Tetragonal K3NaGa6 from first principles

This crystal was derived from K2Ga3 (I4/mmm) by replacing 25% of the K by Na in an ordered pattern.

The DFT code relaxed the cell in LDA, with the DFT code's soft PAW datasets, plane waves to 420 eV, Gaussian smearing of 0.1 eV. A copy was also relaxed with the machine-learned potential PET-MAD-S 1.6 and r2SCAN.

Computing times, on virtual CPUs of a shared Intel Xeon (Granite Rapids) server
Method | k-points | One run
LDA | 6×6×6 | 2.2 min on 1 CPU
r2SCAN | 6×6×6 | 96 s on 1 CPU
PET-MAD-S 1.6 | n/a | under 1 s on 1 CPU
One run is the wall time to compute the 10-atom cell from scratch, at fixed geometry with those k-points, plus any analysis of its bands, orbitals and charges, which differs between methods.

A machine-learned potential finds that this structure, once disturbed, distorts and gains at least 9 meV per atom. In LDA, the valence edge lies off the points of symmetry and was only roughly located, which at times puts the hole mass 10% or more off.

The crystal is tetragonal (I4mm). Its primitive cell in fractional coordinates:
a, b, c = 5.984, 5.984, 8.031 Å; α, β, γ = 68.13°, 68.13°, 90°
Na 0.3795 0.3795 0.241
K 0.753 0.253 0.494
K 0.6042 0.6042 0.7917
K 0.253 0.753 0.494
Ga 0.2981 0.0015 0.9969
Ga 0.1481 0.1481 0.7038
Ga 0.0015 0.2981 0.9969
Ga 0.705 0.0015 0.9969
Ga 0.8562 0.8562 0.2877
Ga 0.0015 0.705 0.9969

Method | Band gap (eV) | Formation energy (eV/atom) | Volume per atom (Å³) | Harmonic-mean hole mass (m_e)
LDA | 0.43 | −0.166 | 24.44 | 0.54
PET-MAD-S 1.6 | n/a | −0.204 | 26.11 | n/a
r2SCAN | 0.71 | n/a | 26.20 | n/a

In LDA the gap is indirect; the valence edge is mainly Ga p; the conduction edge is mainly Ga p, Ga s and K s.

At 0 K, LDA finds a vibration that is very soft or unstable.